Relaxed structures: Co5Cu

Biaxial strain was applied to Co5Cu in the (0001) plane. Positive strain is tensile. The atoms and the rest of the lattice relaxed, so that the only stress is the imposed one.

Co5Cu (P-6m2), -3% biaxial strain in the (0001) plane, spin-polarized, relaxed in PBE (VASP):
{"group": "P-6m2", "cell": {"a": 2.422, "c": 12.467}, "sites": [["Co", "1c", "1/3", "2/3", 0], ["Co", "2g", 0, 0, 0.1648], ["Co", "2h", "1/3", "2/3", 0.3258], ["Cu", "1b", 0, 0, 0.5]]}

Co5Cu (P-6m2), -1.5% biaxial strain in the (0001) plane, spin-polarized, relaxed in PBE (VASP):
{"group": "P-6m2", "cell": {"a": 2.459, "c": 12.354}, "sites": [["Co", "1c", "1/3", "2/3", 0], ["Co", "2g", 0, 0, 0.1648], ["Co", "2h", "1/3", "2/3", 0.3257], ["Cu", "1b", 0, 0, 0.5]]}

Co5Cu (P-6m2), +1.5% biaxial strain in the (0001) plane, spin-polarized, relaxed in PBE (VASP):
{"group": "P-6m2", "cell": {"a": 2.534, "c": 12.134}, "sites": [["Co", "1c", "1/3", "2/3", 0], ["Co", "2g", 0, 0, 0.165], ["Co", "2h", "1/3", "2/3", 0.3257], ["Cu", "1b", 0, 0, 0.5]]}

Co5Cu (P-6m2), +3% biaxial strain in the (0001) plane, spin-polarized, relaxed in PBE (VASP):
{"group": "P-6m2", "cell": {"a": 2.572, "c": 12.027}, "sites": [["Co", "1c", "1/3", "2/3", 0], ["Co", "2g", 0, 0, 0.1651], ["Co", "2h", "1/3", "2/3", 0.3257], ["Cu", "1b", 0, 0, 0.5]]}

Co5Cu (P-6m2), +3% biaxial strain in the (0001) plane, other dimensions held, spin-polarized, relaxed in PBE (VASP):
{"group": "P-6m2", "cell": {"a": 2.572, "c": 12.245}, "sites": [["Co", "1c", "1/3", "2/3", 0], ["Co", "2g", 0, 0, 0.1648], ["Co", "2h", "1/3", "2/3", 0.3248], ["Cu", "1b", 0, 0, 0.5]]}
